Ti5Cu3Al2 (P3m1)

The starting structure is that of Ti (P6_3/mmc), with 3/10 of the Ti replaced by Cu and 1/5 of the Ti replaced by Al in one ordered arrangement.

Our DFT code relaxed the cell in r2SCAN, with our DFT code's soft PAW datasets, plane waves to 500 eV, Gaussian smearing of 0.1 eV. That geometry also served for the hybrid HSE06 (our DFT code). A copy was also relaxed with PBEsol (our DFT code) and the machine-learned potential PET-OMat-S.

Computing times, on virtual CPUs of a shared AMD EPYC server
Method | k-points | One run
r2SCAN (our DFT code) | 13×13×2 | 71 s on 1 CPU
r2SCAN (VASP) | 13×13×2 | not given
PBEsol (our DFT code) | 13×13×2 | 49 s on 1 CPU
r2SCAN (our DFT code, second run) | 13×13×2 | 65 s on 1 CPU
TM (VASP) | 13×13×2 | not given
mBEEF (VASP) | 13×13×2 | not given
HSE06 (our DFT code) | 12×12×2 | 81 s on 8 CPUs
PET-OMat-S | n/a | under 1 s on 1 CPU
One run is the wall time to compute the 10-atom cell from scratch, at fixed geometry with those k-points, plus any analysis of its bands, orbitals and charges, which differs between methods.

HSE06 tends to make a metal's bands too wide and its moments too large, so a GGA is often nearer to measurement. The density of states is a broadened average over interpolated bands, and can be 20% or more from the value at the Fermi level itself.

The crystal is trigonal (P3m1). Its primitive cell in extended XYZ format, in Å:
10
Lattice="2.8439 0 0 -1.422 2.4629 0 0 0 21.7586" pbc="T T T"
Al 0 1.642 1.273
Al 0 1.642 14.271
Ti 0 1.642 5.411
Ti 0 1.642 9.695
Ti 1.422 0.821 11.953
Ti 0 1.642 18.453
Ti 1.422 0.821 20.71
Cu 1.422 0.821 3.242
Cu 1.422 0.821 7.536
Cu 1.422 0.821 16.249

At 0 K, PET-OMat-S finds no imaginary vibration in a supercell of 40 atoms.

Method | Formation energy (eV/atom) | Volume per atom (Å³) | Bulk modulus (GPa) | Density of states at E_F (states/eV per atom)
r2SCAN | −0.036 | 15.24 | n/a | 0.73
HSE06 | n/a | n/a | n/a | 0.49
PBEsol | −0.045 | 14.90 | n/a | 0.82
PET-OMat-S | −0.048 | 15.39 | 99 | n/a

It has no band gap in r2SCAN, and the states at the Fermi level are mainly Ti d. It has none in HSE06 either.